Relaxed structures: Nb6CN2

Films of Nb6CN2 with (10-10) faces were cut to different thicknesses. Each has the bulk's composition, and bare surfaces. Indices refer to the conventional cell of the ordered crystal (P-31m). The in-plane lattice was held at the bulk's, and all atoms relaxed.

Nb6CN2 (P-31m), relaxed in r2SCAN:
{"group": "P-31m", "cell": {"a": 5.341, "c": 4.975}, "sites": [["C", "1a", 0, 0, 0], ["N", "2d", "1/3", "2/3", 0.5], ["Nb", "6k", 0, 0.3355, 0.7504]]}

Nb6CN2 (P-31m), relaxed in PBEsol:
{"group": "P-31m", "cell": {"a": 5.303, "c": 4.944}, "sites": [["C", "1a", 0, 0, 0], ["N", "2d", "1/3", "2/3", 0.5], ["Nb", "6k", 0, 0.3354, 0.7496]]}

The (10-10) surface of Nb6CN2 (P-31m), 4.6 Å film, relaxed in r2SCAN:
9
Lattice="5.341 0 0 0 4.9754 0 0 0 16.0805" pbc="T T F"
N 0 2.488 6.563
Nb 3.649 1.406 6.704
Nb 1.692 3.569 6.704
C 2.67 0 8.04
Nb 0.881 1.203 8.04
Nb 4.46 3.772 8.04
Nb 3.649 1.406 9.377
Nb 1.692 3.569 9.377
N 0 2.488 9.518

The (10-10) surface of Nb6CN2 (P-31m), 4.6 Å film, relaxed in PBEsol:
9
Lattice="5.303 0 0 0 4.9443 0 0 0 16.0805" pbc="T T F"
N 0 2.472 6.56
Nb 3.614 1.388 6.704
Nb 1.689 3.556 6.704
C 2.651 0 8.04
Nb 0.87 1.205 8.04
Nb 4.433 3.74 8.04
Nb 3.614 1.388 9.376
Nb 1.689 3.556 9.376
N 0 2.472 9.521

The (10-10) surface of Nb6CN2 (P-31m), 9.2 Å film, relaxed in r2SCAN:
18
Lattice="5.341 0 0 0 4.9754 0 0 0 20.6729" pbc="T T F"
N 0 2.488 6.507
Nb 3.667 1.4 6.63
Nb 1.674 3.575 6.63
C 2.67 0 7.925
Nb 0.885 1.253 8.022
Nb 4.456 3.722 8.022
Nb 3.547 1.248 9.539
Nb 1.794 3.728 9.539
N 0 2.488 9.595
Nb 0.877 1.248 11.134
N 2.67 2.488 11.078
Nb 4.464 3.728 11.134
C 0 0 12.748
Nb 3.555 1.253 12.65
Nb 1.786 3.722 12.65
Nb 0.996 1.4 14.042
Nb 4.345 3.575 14.042
N 2.67 2.488 14.165

The (10-10) surface of Nb6CN2 (P-31m), 9.2 Å film, relaxed in PBEsol:
18
Lattice="5.303 0 0 0 4.9443 0 0 0 20.6729" pbc="T T F"
N 0 2.472 6.523
Nb 3.627 1.388 6.654
Nb 1.676 3.557 6.654
C 2.651 0 7.959
Nb 0.873 1.245 8.036
Nb 4.43 3.7 8.036
Nb 3.522 1.244 9.549
Nb 1.781 3.7 9.549
N 0 2.472 9.594
Nb 0.87 1.244 11.124
N 2.651 2.472 11.079
Nb 4.433 3.7 11.124
Nb 3.524 1.245 12.637
Nb 1.779 3.7 12.637
C 0 0 12.714
Nb 0.976 1.388 14.019
Nb 4.327 3.557 14.019
N 2.651 2.472 14.15

The (10-10) surface of Nb6CN2 (P-31m), 13.8 Å film, relaxed in r2SCAN:
27
Lattice="5.341 0 0 0 4.9754 0 0 0 25.2654" pbc="T T F"
N 0 2.488 6.476
Nb 3.666 1.403 6.608
Nb 1.675 3.573 6.608
C 2.67 0 7.907
Nb 0.886 1.253 7.999
Nb 4.455 3.722 7.999
Nb 3.55 1.242 9.532
Nb 1.791 3.734 9.532
N 0 2.488 9.568
Nb 0.891 1.244 11.089
N 2.67 2.488 11.079
Nb 4.45 3.731 11.089
C 0 0 12.633
Nb 3.544 1.253 12.633
Nb 1.797 3.722 12.633
Nb 0.891 1.244 14.177
N 2.67 2.488 14.186
Nb 4.45 3.731 14.177
Nb 3.55 1.242 15.733
N 0 2.488 15.698
Nb 1.791 3.734 15.733
Nb 0.886 1.253 17.266
Nb 4.455 3.722 17.266
C 2.67 0 17.359
Nb 3.666 1.403 18.657
Nb 1.675 3.573 18.657
N 0 2.488 18.79

The (10-10) surface of Nb6CN2 (P-31m), 13.8 Å film, relaxed in PBEsol:
27
Lattice="5.303 0 0 0 4.9443 0 0 0 25.2654" pbc="T T F"
N 0 2.472 6.508
Nb 3.627 1.39 6.649
Nb 1.676 3.554 6.649
C 2.651 0 7.957
Nb 0.876 1.246 8.031
Nb 4.427 3.698 8.031
Nb 3.525 1.239 9.557
N 0 2.472 9.584
Nb 1.778 3.705 9.557
Nb 0.885 1.24 11.1
N 2.651 2.472 11.092
Nb 4.418 3.704 11.1
C 0 0 12.633
Nb 3.518 1.247 12.633
Nb 1.785 3.697 12.633
Nb 0.885 1.24 14.165
N 2.651 2.472 14.174
Nb 4.418 3.704 14.165
Nb 3.525 1.239 15.709
N 0 2.472 15.681
Nb 1.778 3.705 15.709
Nb 0.876 1.246 17.235
Nb 4.427 3.698 17.235
C 2.651 0 17.309
Nb 3.627 1.39 18.617
Nb 1.676 3.554 18.617
N 0 2.472 18.758

The (10-10) surface of Nb6CN2 (P-31m), 18.4 Å film, relaxed in r2SCAN:
36
Lattice="5.341 0 0 0 4.9754 0 0 0 29.8578" pbc="T T F"
N 0 2.488 6.459
Nb 3.666 1.402 6.592
Nb 1.675 3.574 6.592
C 2.67 0 7.891
Nb 0.886 1.254 7.981
Nb 4.455 3.721 7.981
Nb 3.55 1.243 9.515
N 0 2.488 9.549
Nb 1.791 3.732 9.515
Nb 0.891 1.247 11.071
N 2.67 2.488 11.062
Nb 4.45 3.728 11.071
C 0 0 12.613
Nb 3.548 1.249 12.615
Nb 1.793 3.727 12.615
Nb 0.898 1.239 14.166
N 2.67 2.488 14.16
Nb 4.443 3.736 14.166
Nb 3.569 1.239 15.692
N 0 2.488 15.698
Nb 1.772 3.736 15.692
C 2.67 0 17.244
Nb 0.877 1.249 17.243
Nb 4.464 3.727 17.243
Nb 3.561 1.247 18.786
N 0 2.488 18.796
Nb 1.78 3.728 18.786
Nb 0.879 1.243 20.343
N 2.67 2.488 20.309
Nb 4.462 3.732 20.343
Nb 3.557 1.254 21.877
Nb 1.784 3.721 21.877
C 0 0 21.967
Nb 0.996 1.402 23.266
Nb 4.345 3.574 23.266
N 2.67 2.488 23.399

The (10-10) surface of Nb6CN2 (P-31m), 18.4 Å film, relaxed in PBEsol:
36
Lattice="5.303 0 0 0 4.9443 0 0 0 29.8578" pbc="T T F"
N 0 2.472 6.507
Nb 3.627 1.389 6.648
Nb 1.676 3.555 6.648
C 2.651 0 7.957
Nb 0.875 1.247 8.029
Nb 4.428 3.698 8.029
Nb 3.525 1.241 9.556
N 0 2.472 9.581
Nb 1.778 3.704 9.556
Nb 0.885 1.242 11.099
N 2.651 2.472 11.091
Nb 4.418 3.702 11.099
C 0 0 12.63
Nb 3.521 1.244 12.631
Nb 1.782 3.701 12.631
Nb 0.891 1.236 14.171
N 2.651 2.472 14.165
Nb 4.412 3.709 14.171
Nb 3.542 1.236 15.687
N 0 2.472 15.693
Nb 1.761 3.709 15.687
C 2.651 0 17.228
Nb 0.87 1.244 17.227
Nb 4.433 3.701 17.227
Nb 3.536 1.242 18.759
N 0 2.472 18.767
Nb 1.767 3.702 18.759
Nb 0.874 1.241 20.302
N 2.651 2.472 20.276
Nb 4.429 3.704 20.302
Nb 3.527 1.247 21.829
Nb 1.776 3.698 21.829
C 0 0 21.901
Nb 0.976 1.389 23.21
Nb 4.327 3.555 23.21
N 2.651 2.472 23.35
